Relaxed structures: Ti2TaNbC2

One point defect at a time was put into Ti2TaNbC2: C vacancy (next to 3 Nb and 3 Ta); Nb vacancy (site 1 of 2); Nb interstitial. The perfect cell has 48 atoms. Its lattice was held, and the atoms relaxed.

Ti2TaNbC2 (P3m1), relaxed in r2SCAN:
{"group": "P3m1", "cell": {"a": 3.088, "c": 19.719}, "sites": [["C", "1b", "1/3", "2/3", 0.2468], ["C", "1b", "1/3", "2/3", 0.5001], ["C", "1b", "1/3", "2/3", 0.7505], ["C", "1b", "1/3", "2/3", 0], ["Nb", "1c", "2/3", "1/3", 0.311], ["Nb", "1c", "2/3", "1/3", 0.565], ["Ta", "1a", 0, 0, 0.437], ["Ta", "1c", "2/3", "1/3", 0.8143], ["Ti", "1a", 0, 0, 0.1882], ["Ti", "1a", 0, 0, 0.6903], ["Ti", "1a", 0, 0, 0.9391], ["Ti", "1c", "2/3", "1/3", 0.0578]]}

Ti2TaNbC2 (P3m1), relaxed in PBEsol:
{"group": "P3m1", "cell": {"a": 3.064, "c": 19.586}, "sites": [["C", "1b", "1/3", "2/3", 0.2465], ["C", "1b", "1/3", "2/3", 0.5005], ["C", "1b", "1/3", "2/3", 0.7502], ["C", "1b", "1/3", "2/3", 0.9999], ["Nb", "1c", "2/3", "1/3", 0.3107], ["Nb", "1c", "2/3", "1/3", 0.565], ["Ta", "1a", 0, 0, 0.4371], ["Ta", "1c", "2/3", "1/3", 0.8144], ["Ti", "1a", 0, 0, 0.1878], ["Ti", "1a", 0, 0, 0.6903], ["Ti", "1a", 0, 0, 0.9395], ["Ti", "1c", "2/3", "1/3", 0.0581]]}

A neutral C vacancy (next to 3 Nb and 3 Ta) in Ti2TaNbC2 (P3m1), 48-atom cell, relaxed in r2SCAN:
{"group": "P3m1", "cell": {"a": 6.175, "c": 19.719}, "sites": [["C", "1a", 0, 0, 0.2471], ["C", "1a", 0, 0, 0.7501], ["C", "1a", 0, 0, 0.9999], ["C", "3d", 0.0002, 0.5001, 0.5003], ["C", "3d", 0.0007, 0.5003, 0.7501], ["C", "3d", 0.5, 0.0001, 0.9999], ["C", "3d", 0.5002, 0.0004, 0.2471], ["Nb", "1c", "2/3", "1/3", 0.3122], ["Nb", "1c", "2/3", "1/3", 0.5623], ["Nb", "3d", 0.1667, 0.3333, 0.3114], ["Nb", "3d", 0.1681, 0.3362, 0.5661], ["Ta", "1b", "1/3", "2/3", 0.4387], ["Ta", "1c", "2/3", "1/3", 0.8136], ["Ta", "3d", 0.1668, 0.3335, 0.814], ["Ta", "3d", 0.3362, 0.1681, 0.4365], ["Ti", "1b", "1/3", "2/3", 0.1882], ["Ti", "1b", "1/3", "2/3", 0.6891], ["Ti", "1b", "1/3", "2/3", 0.9389], ["Ti", "1c", "2/3", "1/3", 0.0578], ["Ti", "3d", 0.1668, 0.3336, 0.0578], ["Ti", "3d", 0.3332, 0.1666, 0.939], ["Ti", "3d", 0.3333, 0.1667, 0.6899], ["Ti", "3d", 0.3334, 0.1667, 0.1885]]}

A neutral C vacancy (next to 3 Nb and 3 Ta) in Ti2TaNbC2 (P3m1), 48-atom cell, relaxed in PBEsol:
{"group": "P3m1", "cell": {"a": 6.128, "c": 19.586}, "sites": [["C", "1a", 0, 0, 0.2468], ["C", "1a", 0, 0, 0.7498], ["C", "1a", 0, 0, 0.9999], ["C", "3d", 0.0003, 0.5001, 0.5007], ["C", "3d", 0.0007, 0.5004, 0.7497], ["C", "3d", 0.5, 0, 0.9999], ["C", "3d", 0.5003, 0.0005, 0.2469], ["Nb", "1c", "2/3", "1/3", 0.312], ["Nb", "1c", "2/3", "1/3", 0.5627], ["Nb", "3d", 0.1667, 0.3333, 0.3112], ["Nb", "3d", 0.1675, 0.3351, 0.5659], ["Ta", "1b", "1/3", "2/3", 0.4388], ["Ta", "1c", "2/3", "1/3", 0.8137], ["Ta", "3d", 0.1667, 0.3335, 0.814], ["Ta", "3d", 0.3351, 0.1676, 0.4367], ["Ti", "1b", "1/3", "2/3", 0.188], ["Ti", "1b", "1/3", "2/3", 0.6888], ["Ti", "1b", "1/3", "2/3", 0.9394], ["Ti", "1c", "2/3", "1/3", 0.0581], ["Ti", "3d", 0.1668, 0.3336, 0.0581], ["Ti", "3d", 0.3332, 0.1666, 0.9394], ["Ti", "3d", 0.3334, 0.1667, 0.6898], ["Ti", "3d", 0.3336, 0.1668, 0.1882]]}

A neutral Nb vacancy (site 1 of 2) in Ti2TaNbC2 (P3m1), 48-atom cell, relaxed in r2SCAN:
{"group": "P3m1", "cell": {"a": 6.175, "c": 19.719}, "sites": [["C", "1c", "2/3", "1/3", 0], ["C", "1c", "2/3", "1/3", 0.2488], ["C", "1c", "2/3", "1/3", 0.4984], ["C", "1c", "2/3", "1/3", 0.7503], ["C", "3d", 0.1601, 0.3202, 0.2456], ["C", "3d", 0.1665, 0.333, 0.5002], ["C", "3d", 0.1667, 0.3333, 0.7502], ["C", "3d", 0.1668, 0.3337, 0.0002], ["Nb", "1b", "1/3", "2/3", 0.5651], ["Nb", "3d", 0.3256, 0.1628, 0.3102], ["Nb", "3d", 0.3338, 0.1669, 0.5642], ["Ta", "1a", 0, 0, 0.4359], ["Ta", "1b", "1/3", "2/3", 0.8143], ["Ta", "3d", 0.0038, 0.5019, 0.437], ["Ta", "3d", 0.3332, 0.1666, 0.814], ["Ti", "1a", 0, 0, 0.1855], ["Ti", "1a", 0, 0, 0.69], ["Ti", "1a", 0, 0, 0.9389], ["Ti", "1b", "1/3", "2/3", 0.0583], ["Ti", "3d", 0.0002, 0.5001, 0.69], ["Ti", "3d", 0.001, 0.5005, 0.9391], ["Ti", "3d", 0.0076, 0.5038, 0.1932], ["Ti", "3d", 0.3334, 0.1667, 0.0572]]}

A neutral Nb vacancy (site 1 of 2) in Ti2TaNbC2 (P3m1), 48-atom cell, relaxed in PBEsol:
{"group": "P3m1", "cell": {"a": 6.128, "c": 19.586}, "sites": [["C", "1b", "1/3", "2/3", 0.0002], ["C", "1b", "1/3", "2/3", 0.2485], ["C", "1b", "1/3", "2/3", 0.4986], ["C", "1b", "1/3", "2/3", 0.7501], ["C", "3d", 0.3331, 0.1665, 0.0003], ["C", "3d", 0.3333, 0.1667, 0.75], ["C", "3d", 0.3336, 0.1668, 0.5002], ["C", "3d", 0.345, 0.1725, 0.2457], ["Nb", "1a", 0, 0, 0.5647], ["Nb", "3d", 0.0007, 0.5004, 0.564], ["Nb", "3d", 0.5036, 0.0073, 0.3098], ["Ta", "1a", 0, 0, 0.8143], ["Ta", "1c", "2/3", "1/3", 0.436], ["Ta", "3d", 0.165, 0.3301, 0.4368], ["Ta", "3d", 0.5001, 0.0001, 0.8142], ["Ti", "1a", 0, 0, 0.0587], ["Ti", "1c", "2/3", "1/3", 0.1849], ["Ti", "1c", "2/3", "1/3", 0.6902], ["Ti", "1c", "2/3", "1/3", 0.9396], ["Ti", "3d", 0.0002, 0.5001, 0.0579], ["Ti", "3d", 0.1633, 0.3266, 0.1925], ["Ti", "3d", 0.1663, 0.3326, 0.9397], ["Ti", "3d", 0.1666, 0.3331, 0.6901]]}

A neutral Nb interstitial in Ti2TaNbC2 (P3m1), 48-atom cell, relaxed in r2SCAN:
{"group": "P3m1", "cell": {"a": 6.175, "c": 19.719}, "sites": [["C", "1a", 0, 0, 0.0007], ["C", "1a", 0, 0, 0.2458], ["C", "1a", 0, 0, 0.5025], ["C", "1a", 0, 0, 0.7485], ["C", "3d", 0, 0.5, 0.749], ["C", "3d", 0.0003, 0.5001, 0.5022], ["C", "3d", 0.0069, 0.5034, 0.2535], ["C", "3d", 0.5038, 0.0077, 0.9925], ["Nb", "1a", 0, 0, 0.1229], ["Nb", "1c", "2/3", "1/3", 0.3187], ["Nb", "1c", "2/3", "1/3", 0.5665], ["Nb", "3d", 0.1655, 0.331, 0.3148], ["Nb", "3d", 0.1671, 0.3342, 0.5666], ["Ta", "1b", "1/3", "2/3", 0.4388], ["Ta", "1c", "2/3", "1/3", 0.8134], ["Ta", "3d", 0.1661, 0.3322, 0.8119], ["Ta", "3d", 0.3325, 0.1662, 0.44], ["Ti", "1b", "1/3", "2/3", 0.1892], ["Ti", "1b", "1/3", "2/3", 0.6889], ["Ti", "1b", "1/3", "2/3", 0.9307], ["Ti", "1c", "2/3", "1/3", 0.0561], ["Ti", "3d", 0.1813, 0.3627, 0.0493], ["Ti", "3d", 0.3315, 0.1657, 0.9352], ["Ti", "3d", 0.3342, 0.1671, 0.6892], ["Ti", "3d", 0.3625, 0.1813, 0.1959]]}

A neutral Nb interstitial in Ti2TaNbC2 (P3m1), 48-atom cell, relaxed in PBEsol:
{"group": "P3m1", "cell": {"a": 6.128, "c": 19.586}, "sites": [["C", "1a", 0, 0, 0.0004], ["C", "1a", 0, 0, 0.2456], ["C", "1a", 0, 0, 0.5033], ["C", "1a", 0, 0, 0.7482], ["C", "3d", 0.0003, 0.5001, 0.5029], ["C", "3d", 0.007, 0.5035, 0.2537], ["C", "3d", 0.5001, 0.0001, 0.7486], ["C", "3d", 0.5038, 0.0076, 0.9918], ["Nb", "1a", 0, 0, 0.1226], ["Nb", "1c", "2/3", "1/3", 0.3185], ["Nb", "1c", "2/3", "1/3", 0.5667], ["Nb", "3d", 0.1651, 0.3302, 0.315], ["Nb", "3d", 0.167, 0.3341, 0.5669], ["Ta", "1b", "1/3", "2/3", 0.4393], ["Ta", "1c", "2/3", "1/3", 0.813], ["Ta", "3d", 0.1662, 0.3323, 0.8119], ["Ta", "3d", 0.3324, 0.1662, 0.4404], ["Ti", "1b", "1/3", "2/3", 0.1897], ["Ti", "1b", "1/3", "2/3", 0.6889], ["Ti", "1b", "1/3", "2/3", 0.931], ["Ti", "1c", "2/3", "1/3", 0.0554], ["Ti", "3d", 0.1811, 0.3623, 0.0489], ["Ti", "3d", 0.3306, 0.1653, 0.9351], ["Ti", "3d", 0.3341, 0.1671, 0.689], ["Ti", "3d", 0.362, 0.181, 0.1958]]}
